Relaxed structures: Mn3Al9Si

In Mn3Al9Si, one Mn atom in 6 was replaced by V or Ag. All runs used one cell of 26 atoms, in which the atoms and the lattice relaxed.

Mn3Al9Si (P63/mmc), spin-polarized, relaxed in MS0 (VASP):
{"group": "P6_3/mmc", "cell": {"a": 7.454, "c": 7.722}, "sites": [["Al", "6h", 0.0849, 0.5425, 0.25], ["Al", "12k", 0.2034, 0.4068, 0.5624], ["Mn", "6h", 0.1164, 0.2328, 0.25], ["Si", "2a", 0, 0, 0]]}

V substituting for Mn in Mn3Al9Si (P63/mmc), 1 in 6, spin-polarized, relaxed in r2SCAN (our DFT code):
{"group": "Amm2", "cell": {"a": 7.744, "b": 7.453, "c": 13.023}, "sites": [["Al", "2a", 0, 0, 0.4576], ["Al", "2b", 0.5, 0, 0.5437], ["Al", "4c", 0.1903, 0, 0.7997], ["Al", "4c", 0.3118, 0, 0.2022], ["Al", "4d", 0, 0.1868, 0.2714], ["Al", "4e", 0.5, 0.187, 0.7298], ["Al", "8f", 0.1888, 0.195, 0.6011], ["Al", "8f", 0.3125, 0.1956, 0.399], ["Mn", "2b", 0.5, 0, 0.8852], ["Mn", "4d", 0, 0.1738, 0.9393], ["Mn", "4e", 0.5, 0.1766, 0.058], ["Si", "4c", 0.2523, 0, 0.9994], ["V", "2a", 0, 0, 0.114]]}

V substituting for Mn in Mn3Al9Si (P63/mmc), 1 in 6, spin-polarized, relaxed in PBEsol (our DFT code) (doubtful):
{"group": "Amm2", "cell": {"a": 7.653, "b": 7.456, "c": 12.874}, "sites": [["Al", "2a", 0, 0, 0.4579], ["Al", "2b", 0.5, 0, 0.5419], ["Al", "4c", 0.1837, 0, 0.8024], ["Al", "4c", 0.3155, 0, 0.1994], ["Al", "4d", 0, 0.1864, 0.2727], ["Al", "4e", 0.5, 0.1865, 0.7285], ["Al", "8f", 0.1891, 0.1963, 0.6005], ["Al", "8f", 0.3146, 0.2006, 0.4002], ["Mn", "2b", 0.5, 0, 0.8789], ["Mn", "4d", 0, 0.1803, 0.9434], ["Mn", "4e", 0.5, 0.1806, 0.0597], ["Si", "4c", 0.2585, 0, 0.9975], ["V", "2a", 0, 0, 0.1112]]}

V substituting for Mn in Mn3Al9Si (P63/mmc), 1 in 6, spin-polarized, relaxed in r2SCAN+rVV10 (our DFT code):
{"group": "Amm2", "cell": {"a": 7.728, "b": 7.442, "c": 13.006}, "sites": [["Al", "2a", 0, 0, 0.4576], ["Al", "2b", 0.5, 0, 0.5436], ["Al", "4c", 0.1902, 0, 0.7996], ["Al", "4c", 0.3119, 0, 0.2023], ["Al", "4d", 0, 0.1868, 0.2715], ["Al", "4e", 0.5, 0.187, 0.7298], ["Al", "8f", 0.1888, 0.1947, 0.6011], ["Al", "8f", 0.3126, 0.1953, 0.3989], ["Mn", "2b", 0.5, 0, 0.8851], ["Mn", "4d", 0, 0.1736, 0.9394], ["Mn", "4e", 0.5, 0.1764, 0.058], ["Si", "4c", 0.2525, 0, 0.9993], ["V", "2a", 0, 0, 0.1139]]}

V substituting for Mn in Mn3Al9Si (P63/mmc), 1 in 6, spin-polarized, relaxed in MS0 (VASP):
{"group": "Amm2", "cell": {"a": 7.766, "b": 7.446, "c": 13.026}, "sites": [["Al", "2a", 0, 0, 0.4578], ["Al", "2b", 0.5, 0, 0.5436], ["Al", "4c", 0.1894, 0, 0.7996], ["Al", "4c", 0.3135, 0, 0.203], ["Al", "4d", 0, 0.1854, 0.2721], ["Al", "4e", 0.5, 0.1873, 0.7295], ["Al", "8f", 0.1879, 0.1931, 0.6018], ["Al", "8f", 0.3136, 0.1936, 0.3982], ["Mn", "2b", 0.5, 0, 0.8851], ["Mn", "4d", 0, 0.1733, 0.9389], ["Mn", "4e", 0.5, 0.1779, 0.0568], ["Si", "4c", 0.2533, 0, 0.9996], ["V", "2a", 0, 0, 0.1147]]}

Ag substituting for Mn in Mn3Al9Si (P63/mmc), 1 in 6, spin-polarized, relaxed in r2SCAN (our DFT code):
{"group": "Amm2", "cell": {"a": 7.726, "b": 7.517, "c": 13.068}, "sites": [["Ag", "2a", 0, 0, 0.1265], ["Al", "2a", 0, 0, 0.4592], ["Al", "2b", 0.5, 0, 0.5388], ["Al", "4c", 0.1924, 0, 0.7962], ["Al", "4c", 0.3233, 0, 0.2054], ["Al", "4d", 0, 0.2011, 0.2758], ["Al", "4e", 0.5, 0.1863, 0.7284], ["Al", "8f", 0.1957, 0.1885, 0.6005], ["Al", "8f", 0.3118, 0.1957, 0.398], ["Mn", "2b", 0.5, 0, 0.8803], ["Mn", "4d", 0, 0.1739, 0.9434], ["Mn", "4e", 0.5, 0.1739, 0.0583], ["Si", "4c", 0.2568, 0, 0.993]]}

Ag substituting for Mn in Mn3Al9Si (P63/mmc), 1 in 6, spin-polarized, relaxed in PBEsol (our DFT code) (doubtful):
{"group": "Amm2", "cell": {"a": 7.644, "b": 7.499, "c": 12.999}, "sites": [["Ag", "2a", 0, 0, 0.1274], ["Al", "2a", 0, 0, 0.4581], ["Al", "2b", 0.5, 0, 0.5396], ["Al", "4c", 0.188, 0, 0.7994], ["Al", "4c", 0.3256, 0, 0.202], ["Al", "4d", 0, 0.1996, 0.2778], ["Al", "4e", 0.5, 0.185, 0.727], ["Al", "8f", 0.1937, 0.1926, 0.5984], ["Al", "8f", 0.3152, 0.2029, 0.3994], ["Mn", "2b", 0.5, 0, 0.8744], ["Mn", "4d", 0, 0.1769, 0.9448], ["Mn", "4e", 0.5, 0.1797, 0.0605], ["Si", "4c", 0.2624, 0, 0.9929]]}

Ag substituting for Mn in Mn3Al9Si (P63/mmc), 1 in 6, spin-polarized, relaxed in r2SCAN+rVV10 (our DFT code):
{"group": "Amm2", "cell": {"a": 7.709, "b": 7.507, "c": 13.048}, "sites": [["Ag", "2a", 0, 0, 0.1264], ["Al", "2a", 0, 0, 0.4591], ["Al", "2b", 0.5, 0, 0.5389], ["Al", "4c", 0.1924, 0, 0.7961], ["Al", "4c", 0.3232, 0, 0.2055], ["Al", "4d", 0, 0.201, 0.2758], ["Al", "4e", 0.5, 0.1862, 0.7283], ["Al", "8f", 0.1956, 0.1886, 0.6006], ["Al", "8f", 0.3117, 0.1956, 0.398], ["Mn", "2b", 0.5, 0, 0.8803], ["Mn", "4d", 0, 0.174, 0.9434], ["Mn", "4e", 0.5, 0.1739, 0.0582], ["Si", "4c", 0.2567, 0, 0.9931]]}

Ag substituting for Mn in Mn3Al9Si (P63/mmc), 1 in 6, spin-polarized, relaxed in MS0 (VASP):
{"group": "Amm2", "cell": {"a": 7.756, "b": 7.514, "c": 13.054}, "sites": [["Ag", "2a", 0, 0, 0.1281], ["Al", "2a", 0, 0, 0.4603], ["Al", "2b", 0.5, 0, 0.5386], ["Al", "4c", 0.193, 0, 0.794], ["Al", "4c", 0.3232, 0, 0.2056], ["Al", "4d", 0, 0.2026, 0.2768], ["Al", "4e", 0.5, 0.1858, 0.7275], ["Al", "8f", 0.1952, 0.1889, 0.6015], ["Al", "8f", 0.3116, 0.1935, 0.3974], ["Mn", "2b", 0.5, 0, 0.8804], ["Mn", "4d", 0, 0.1725, 0.944], ["Mn", "4e", 0.5, 0.1728, 0.0572], ["Si", "4c", 0.2564, 0, 0.9932]]}
